Relaxed structures: In4GaP2As3

Biaxial strain was applied to In4GaP2As3 in the (100) plane. Positive strain is tensile. Indices refer to the conventional cell of the ordered crystal (Imm2). On the tetragonal axes of the simpler crystal in which P and As aren't told apart, (100) is of the type {100}. The atoms and the rest of the lattice relaxed, so that the only stress is the imposed one.

In4GaP2As3 (Imm2), relaxed in r2SCAN+rVV10 (VASP):
{"group": "Imm2", "cell": {"a": 4.182, "b": 4.183, "c": 29.649}, "sites": [["As", "2b", 0, 0.5, 0.1939], ["As", "2b", 0, 0.5, 0.6034], ["As", "2b", 0, 0.5, 0.7998], ["Ga", "2a", 0, 0, 0.1486], ["In", "2a", 0, 0, 0.3526], ["In", "2a", 0, 0, 0.5502], ["In", "2a", 0, 0, 0.7471], ["In", "2a", 0, 0, 0.9515], ["P", "2b", 0, 0.5, 0.0009], ["P", "2b", 0, 0.5, 0.4021]]}

In4GaP2As3 (Imm2), relaxed in PBEsol (SIESTA):
{"group": "Imm2", "cell": {"a": 4.215, "b": 4.215, "c": 29.807}, "sites": [["As", "2b", 0, 0.5, 0.1942], ["As", "2b", 0, 0.5, 0.603], ["As", "2b", 0, 0.5, 0.8001], ["Ga", "2a", 0, 0, 0.1485], ["In", "2a", 0, 0, 0.3529], ["In", "2a", 0, 0, 0.5499], ["In", "2a", 0, 0, 0.7474], ["In", "2a", 0, 0, 0.9514], ["P", "2b", 0, 0.5, 0.0006], ["P", "2b", 0, 0.5, 0.4021]]}

In4GaP2As3 (Imm2), +1% biaxial strain in the (100) plane, relaxed in PBE (VASP):
{"group": "Imm2", "cell": {"a": 4.223, "b": 4.292, "c": 30.369}, "sites": [["As", "2b", 0, 0.5, 0.194], ["As", "2b", 0, 0.5, 0.6026], ["As", "2b", 0, 0.5, 0.7999], ["Ga", "2a", 0, 0, 0.1486], ["In", "2a", 0, 0, 0.3533], ["In", "2a", 0, 0, 0.55], ["In", "2a", 0, 0, 0.7477], ["In", "2a", 0, 0, 0.9516], ["P", "2b", 0, 0.5, 0.0003], ["P", "2b", 0, 0.5, 0.402]]}

In4GaP2As3 (Imm2), +1% biaxial strain in the (100) plane, relaxed in PBEsol (SIESTA):
{"group": "Imm2", "cell": {"a": 4.187, "b": 4.257, "c": 30.106}, "sites": [["As", "2a", 0, 0, 0.194], ["As", "2a", 0, 0, 0.6027], ["As", "2a", 0, 0, 0.7998], ["Ga", "2b", 0, 0.5, 0.1487], ["In", "2b", 0, 0.5, 0.3531], ["In", "2b", 0, 0.5, 0.5501], ["In", "2b", 0, 0.5, 0.7477], ["In", "2b", 0, 0.5, 0.9517], ["P", "2a", 0, 0, 0.0004], ["P", "2a", 0, 0, 0.4019]]}

In4GaP2As3 (Imm2), +2% biaxial strain in the (100) plane, relaxed in PBE (VASP):
{"group": "Imm2", "cell": {"a": 4.2, "b": 4.335, "c": 30.67}, "sites": [["As", "2a", 0, 0, 0.1939], ["As", "2a", 0, 0, 0.6023], ["As", "2a", 0, 0, 0.7998], ["Ga", "2b", 0, 0.5, 0.1488], ["In", "2b", 0, 0.5, 0.3535], ["In", "2b", 0, 0.5, 0.5501], ["In", "2b", 0, 0.5, 0.748], ["In", "2b", 0, 0.5, 0.9518], ["P", "2a", 0, 0, 0.0001], ["P", "2a", 0, 0, 0.4018]]}

In4GaP2As3 (Imm2), +2% biaxial strain in the (100) plane, relaxed in PBEsol (SIESTA):
{"group": "Imm2", "cell": {"a": 4.162, "b": 4.299, "c": 30.405}, "sites": [["As", "2b", 0, 0.5, 0.1938], ["As", "2b", 0, 0.5, 0.6024], ["As", "2b", 0, 0.5, 0.7996], ["Ga", "2a", 0, 0, 0.1489], ["In", "2a", 0, 0, 0.3533], ["In", "2a", 0, 0, 0.5504], ["In", "2a", 0, 0, 0.748], ["In", "2a", 0, 0, 0.9519], ["P", "2b", 0, 0.5, 0.0001], ["P", "2b", 0, 0.5, 0.4016]]}

In4GaP2As3 (Imm2), +3% biaxial strain in the (100) plane, relaxed in PBE (VASP):
{"group": "Imm2", "cell": {"a": 4.179, "b": 4.377, "c": 30.97}, "sites": [["As", "2b", 0, 0.5, 0.1938], ["As", "2b", 0, 0.5, 0.6021], ["As", "2b", 0, 0.5, 0.7996], ["Ga", "2a", 0, 0, 0.1489], ["In", "2a", 0, 0, 0.3536], ["In", "2a", 0, 0, 0.5503], ["In", "2a", 0, 0, 0.7482], ["In", "2a", 0, 0, 0.952], ["P", "2b", 0, 0.5, 0.4016], ["P", "2b", 0, 0.5, 0.9999]]}

In4GaP2As3 (Imm2), +3% biaxial strain in the (100) plane, relaxed in r2SCAN+rVV10 (VASP):
{"group": "Imm2", "cell": {"a": 4.108, "b": 4.308, "c": 30.538}, "sites": [["As", "2b", 0, 0.5, 0.1934], ["As", "2b", 0, 0.5, 0.6025], ["As", "2b", 0, 0.5, 0.7992], ["Ga", "2a", 0, 0, 0.149], ["In", "2a", 0, 0, 0.3534], ["In", "2a", 0, 0, 0.5509], ["In", "2a", 0, 0, 0.7479], ["In", "2a", 0, 0, 0.9521], ["P", "2b", 0, 0.5, 0.0002], ["P", "2b", 0, 0.5, 0.4014]]}

In4GaP2As3 (Imm2), +3% biaxial strain in the (100) plane, relaxed in PBEsol (SIESTA):
{"group": "Imm2", "cell": {"a": 4.139, "b": 4.341, "c": 30.703}, "sites": [["As", "2b", 0, 0.5, 0.1937], ["As", "2b", 0, 0.5, 0.6022], ["As", "2b", 0, 0.5, 0.7994], ["Ga", "2a", 0, 0, 0.1491], ["In", "2a", 0, 0, 0.3535], ["In", "2a", 0, 0, 0.5505], ["In", "2a", 0, 0, 0.7482], ["In", "2a", 0, 0, 0.952], ["P", "2b", 0, 0.5, 0.4014], ["P", "2b", 0, 0.5, 0.9999]]}

In4GaP2As3 (Imm2), +3% biaxial strain in the (100) plane, other dimensions held, relaxed in PBE (VASP):
{"group": "Imm2", "cell": {"a": 4.249, "b": 4.377, "c": 30.97}, "sites": [["As", "2b", 0, 0.5, 0.1941], ["As", "2b", 0, 0.5, 0.6023], ["As", "2b", 0, 0.5, 0.7999], ["Ga", "2a", 0, 0, 0.1487], ["In", "2a", 0, 0, 0.3534], ["In", "2a", 0, 0, 0.55], ["In", "2a", 0, 0, 0.748], ["In", "2a", 0, 0, 0.9517], ["P", "2b", 0, 0.5, 0.0001], ["P", "2b", 0, 0.5, 0.4019]]}

In4GaP2As3 (Imm2), +3% biaxial strain in the (100) plane, other dimensions held, relaxed in PBEsol (SIESTA):
{"group": "Imm2", "cell": {"a": 4.215, "b": 4.341, "c": 30.703}, "sites": [["As", "2b", 0, 0.5, 0.194], ["As", "2b", 0, 0.5, 0.6024], ["As", "2b", 0, 0.5, 0.7997], ["Ga", "2a", 0, 0, 0.1488], ["In", "2a", 0, 0, 0.3533], ["In", "2a", 0, 0, 0.5502], ["In", "2a", 0, 0, 0.748], ["In", "2a", 0, 0, 0.9517], ["P", "2b", 0, 0.5, 0.0002], ["P", "2b", 0, 0.5, 0.4017]]}
